Computed properties of FeCo4Pt (P6/mmm)

The starting structure is a calculated one from the Alexandria database (agm005824609).

The geometry is from PBEsol (420 eV cutoff) under symmetry constraints. Single-point runs followed with the hybrid HSE06. Values from the machine-learned potential MACE-MPA-0 follow a separate relaxation.

Computing times, on virtual CPUs of a shared AMD EPYC server
Method | k-points | One run
PBEsol | 12×12×8 | 55 s on 1 CPU
r2SCAN | 12×12×8 | 49 s on 1 CPU
HSE06 | 11×11×8 | 68 s on 16 CPUs
MACE-MPA-0 | n/a | under 1 s on 1 CPU
PBEsol+DMFT (w2dynamics) | 10×10×6 | not given
One run is the wall time to compute the 6-atom cell from scratch, at fixed geometry with those k-points, plus any analysis of its bands, orbitals and charges, which differs between methods. DMFT's k-points and times are for primitive cells, which can have fewer atoms, and one run covers its bands and all the iterations of its loop.

HSE06 tends to make a metal's bands too wide and its moments too large, so a GGA is often nearer to measurement. The density of states is a broadened average over interpolated bands, and can be 20% or more from the value at the Fermi level itself. Bulk FeCo4Pt was computed with parallel spins. At its relaxed geometry under PBEsol, one antiparallel start ends about 30 meV per magnetic atom higher, and no other order was tried.

data_FeCo4Pt
_symmetry_space_group_name_H-M 'P6/mmm'
_symmetry_Int_Tables_number 191
_cell_length_a 3.986
_cell_length_b 3.986
_cell_length_c 5.025
_cell_angle_alpha 90
_cell_angle_beta 90
_cell_angle_gamma 120
loop_
_atom_site_label
_atom_site_fract_x
_atom_site_fract_y
_atom_site_fract_z
Fe1 0 0 0
Co1 0.3333 0.6667 0.2366
Pt1 0 0 0.5

At 0 K, PBEsol finds no imaginary vibration at the zone centre.

Property | Method and value
Spin moment per atom (μB) | PBEsol gives 1.62, HSE06 gives 1.88
Volume per atom (Å³) | PBEsol gives 11.52, MACE-MPA-0 gives 12.24
Bulk modulus (GPa) | PBEsol gives 233, MACE-MPA-0 gives 209
Density of states at E_F (states/eV per atom) | PBEsol gives 0.81, HSE06 gives 0.38
Shear modulus (GPa) | PBEsol gives 90, MACE-MPA-0 gives 64

It has no band gap in PBEsol, and the states at the Fermi level are mainly Co d. It has none in HSE06 either. r2SCAN in a DFT program disagrees on the shear modulus, giving 40 GPa. Dynamical mean-field theory (PBEsol+DMFT in w2dynamics; U = 7.3 eV and J = 0.88 eV on Co d; U = 6.6 eV and J = 0.82 eV on Fe d) describes the paramagnet at 600 K. Such results depend on U and J. The paramagnet is a metal whose carriers scatter off the localised d electrons of Fe, so no mass enhancement is given. It has unscreened d moments of up to 2.3 μB.